Relaxed structures: KRb3Ag4Se4

Shear strain was applied to KRb3Ag4Se4 between [001] and [110]. The strain is the decrease of the right angle between them, in hundredths of a radian. Indices refer to the conventional cell of the ordered crystal (I4mm). Only the atoms relaxed in the strained cells.

KRb3Ag4Se4 (I4mm), relaxed in r2SCANh:
{"group": "I4mm", "cell": {"a": 6.513, "c": 15.695}, "sites": [["Ag", "8c", 0.242, 0.242, 0.2506], ["K", "2a", 0, 0, 0.9075], ["Rb", "2a", 0, 0, 0.4258], ["Rb", "4b", 0, 0.5, 0.0796], ["Se", "2a", 0, 0, 0.1431], ["Se", "2a", 0, 0, 0.655], ["Se", "4b", 0, 0.5, 0.3534]]}

KRb3Ag4Se4 (I4mm), +1.8% shear strain between [001] and [110], relaxed in HSE06:
{"group": "Cm", "cell": {"a": 9.255, "b": 9.254, "c": 9.081, "beta": 119.6}, "sites": [["Ag", "2a", 0.0043, 0.5, 0.9988], ["Ag", "2a", 0.4945, 0.5, 0.9987], ["Ag", "4b", 0.2495, 0.2548, 0.9988], ["K", "2a", 0.0935, 0, 0.6821], ["Rb", "2a", 0.0793, 0.5, 0.6525], ["Rb", "4b", 0.1672, 0.2497, 0.3405], ["Se", "2a", 0.3441, 0, 0.1926], ["Se", "2a", 0.3515, 0.5, 0.2077], ["Se", "4b", 0.3997, 0.25, 0.7945]]}

KRb3Ag4Se4 (I4mm), +1.8% shear strain between [001] and [110], relaxed in PBEsol:
{"group": "Cm", "cell": {"a": 9.037, "b": 9.037, "c": 8.966, "beta": 119.23}, "sites": [["Ag", "2a", 0.0097, 0, 0.0015], ["Ag", "2a", 0.491, 0, 0.0012], ["Ag", "4b", 0.251, 0.2407, 0.0014], ["K", "2a", 0.4042, 0.5, 0.314], ["Rb", "2a", 0.4223, 0, 0.3514], ["Rb", "4b", 0.3329, 0.2504, 0.6592], ["Se", "2a", 0.146, 0, 0.7873], ["Se", "2a", 0.1585, 0.5, 0.8132], ["Se", "4b", 0.1002, 0.2501, 0.2051]]}

KRb3Ag4Se4 (I4mm), +1.8% shear strain between [001] and [110], relaxed in r2SCAN:
{"group": "Cm", "cell": {"a": 9.211, "b": 9.211, "c": 9.039, "beta": 119.59}, "sites": [["Ag", "2a", 0.0103, 0.5, 0.9988], ["Ag", "2a", 0.4886, 0.5, 0.9984], ["Ag", "4b", 0.2492, 0.2607, 0.9986], ["K", "2a", 0.097, 0, 0.6885], ["Rb", "2a", 0.0765, 0.5, 0.6462], ["Rb", "4b", 0.167, 0.2496, 0.3406], ["Se", "2a", 0.3413, 0, 0.1867], ["Se", "2a", 0.356, 0.5, 0.2169], ["Se", "4b", 0.3989, 0.2499, 0.793]]}

KRb3Ag4Se4 (I4mm), +1.8% shear strain between [001] and [110], relaxed in r2SCANh:
{"group": "Cm", "cell": {"a": 9.21, "b": 9.21, "c": 9.028, "beta": 119.63}, "sites": [["Ag", "2a", 0.0076, 0.5, 0.9988], ["Ag", "2a", 0.4913, 0.5, 0.9986], ["Ag", "4b", 0.2493, 0.2581, 0.9987], ["K", "2a", 0.0952, 0, 0.6851], ["Rb", "2a", 0.0776, 0.5, 0.6483], ["Rb", "4b", 0.1672, 0.2496, 0.3409], ["Se", "2a", 0.3428, 0, 0.1899], ["Se", "2a", 0.3545, 0.5, 0.2139], ["Se", "4b", 0.399, 0.2499, 0.7931]]}

KRb3Ag4Se4 (I4mm), +3.6% shear strain between [001] and [110], relaxed in HSE06:
{"group": "Cm", "cell": {"a": 9.256, "b": 9.254, "c": 9.01, "beta": 118.82}, "sites": [["Ag", "2a", 0.0056, 0, 0.0014], ["Ag", "2a", 0.4957, 0, 0.0011], ["Ag", "4b", 0.2504, 0.2451, 0.0012], ["K", "2a", 0.4039, 0.5, 0.3178], ["Rb", "2a", 0.4176, 0, 0.3475], ["Rb", "4b", 0.3358, 0.2506, 0.6594], ["Se", "2a", 0.1508, 0, 0.7922], ["Se", "2a", 0.158, 0.5, 0.8074], ["Se", "4b", 0.098, 0.2501, 0.2056]]}

KRb3Ag4Se4 (I4mm), +3.6% shear strain between [001] and [110], relaxed in PBEsol:
{"group": "Cm", "cell": {"a": 9.039, "b": 9.037, "c": 8.896, "beta": 118.45}, "sites": [["Ag", "2a", 0.0095, 0, 0.0016], ["Ag", "2a", 0.4906, 0, 0.0011], ["Ag", "4b", 0.2513, 0.2407, 0.0014], ["K", "2a", 0.4012, 0.5, 0.3138], ["Rb", "2a", 0.419, 0, 0.3515], ["Rb", "4b", 0.3361, 0.2508, 0.6592], ["Se", "2a", 0.1483, 0, 0.7872], ["Se", "2a", 0.1605, 0.5, 0.8132], ["Se", "4b", 0.098, 0.2501, 0.2052]]}

KRb3Ag4Se4 (I4mm), +3.6% shear strain between [001] and [110], relaxed in r2SCAN:
{"group": "Cm", "cell": {"a": 9.212, "b": 9.211, "c": 8.968, "beta": 118.82}, "sites": [["Ag", "2a", 0.0114, 0, 0.0017], ["Ag", "2a", 0.4895, 0, 0.0011], ["Ag", "4b", 0.2509, 0.2392, 0.0014], ["K", "2a", 0.4002, 0.5, 0.3114], ["Rb", "2a", 0.4201, 0, 0.354], ["Rb", "4b", 0.3362, 0.2509, 0.6593], ["Se", "2a", 0.1464, 0, 0.783], ["Se", "2a", 0.1608, 0.5, 0.8133], ["Se", "4b", 0.0987, 0.2502, 0.2071]]}

KRb3Ag4Se4 (I4mm), +3.6% shear strain between [001] and [110], relaxed in r2SCANh:
{"group": "Cm", "cell": {"a": 9.211, "b": 9.21, "c": 8.957, "beta": 118.86}, "sites": [["Ag", "2a", 0.0088, 0, 0.0015], ["Ag", "2a", 0.4922, 0, 0.0011], ["Ag", "4b", 0.2507, 0.2419, 0.0013], ["K", "2a", 0.402, 0.5, 0.3149], ["Rb", "2a", 0.4191, 0, 0.3518], ["Rb", "4b", 0.3361, 0.2507, 0.659], ["Se", "2a", 0.1479, 0, 0.7861], ["Se", "2a", 0.1593, 0.5, 0.81], ["Se", "4b", 0.0986, 0.2501, 0.2071]]}

KRb3Ag4Se4 (I4mm), +5.4% shear strain between [001] and [110], relaxed in HSE06:
{"group": "Cm", "cell": {"a": 9.258, "b": 9.254, "c": 8.938, "beta": 118.04}, "sites": [["Ag", "2a", 0.0058, 0, 0.0015], ["Ag", "2a", 0.4956, 0, 0.001], ["Ag", "4b", 0.2503, 0.2451, 0.0012], ["K", "2a", 0.4013, 0.5, 0.3176], ["Rb", "2a", 0.4146, 0, 0.3477], ["Rb", "4b", 0.3388, 0.251, 0.6594], ["Se", "2a", 0.1531, 0, 0.7921], ["Se", "2a", 0.1602, 0.5, 0.8074], ["Se", "4b", 0.0957, 0.2501, 0.2058]]}

KRb3Ag4Se4 (I4mm), +5.4% shear strain between [001] and [110], relaxed in PBEsol:
{"group": "Cm", "cell": {"a": 9.04, "b": 9.037, "c": 8.826, "beta": 117.66}, "sites": [["Ag", "2a", 0.0094, 0, 0.0018], ["Ag", "2a", 0.4901, 0, 0.001], ["Ag", "4b", 0.2516, 0.2406, 0.0014], ["K", "2a", 0.3982, 0.5, 0.3136], ["Rb", "2a", 0.4156, 0, 0.3516], ["Rb", "4b", 0.3394, 0.2512, 0.6591], ["Se", "2a", 0.1507, 0, 0.7871], ["Se", "2a", 0.1625, 0.5, 0.8131], ["Se", "4b", 0.0957, 0.2502, 0.2054]]}

KRb3Ag4Se4 (I4mm), +5.4% shear strain between [001] and [110], relaxed in r2SCAN:
{"group": "Cm", "cell": {"a": 9.214, "b": 9.211, "c": 8.897, "beta": 118.04}, "sites": [["Ag", "2a", 0.0115, 0, 0.002], ["Ag", "2a", 0.4892, 0, 0.0009], ["Ag", "4b", 0.251, 0.2392, 0.0014], ["K", "2a", 0.3974, 0.5, 0.3112], ["Rb", "2a", 0.4168, 0, 0.3541], ["Rb", "4b", 0.3394, 0.2513, 0.6592], ["Se", "2a", 0.1488, 0, 0.7829], ["Se", "2a", 0.1628, 0.5, 0.8133], ["Se", "4b", 0.0963, 0.2503, 0.2073]]}

KRb3Ag4Se4 (I4mm), +5.4% shear strain between [001] and [110], relaxed in r2SCANh:
{"group": "Cm", "cell": {"a": 9.213, "b": 9.21, "c": 8.886, "beta": 118.08}, "sites": [["Ag", "2a", 0.0088, 0, 0.0017], ["Ag", "2a", 0.492, 0, 0.001], ["Ag", "4b", 0.2507, 0.2418, 0.0013], ["K", "2a", 0.3992, 0.5, 0.3147], ["Rb", "2a", 0.4157, 0, 0.3519], ["Rb", "4b", 0.3393, 0.2511, 0.6589], ["Se", "2a", 0.1503, 0, 0.786], ["Se", "2a", 0.1614, 0.5, 0.8099], ["Se", "4b", 0.0962, 0.2502, 0.2073]]}
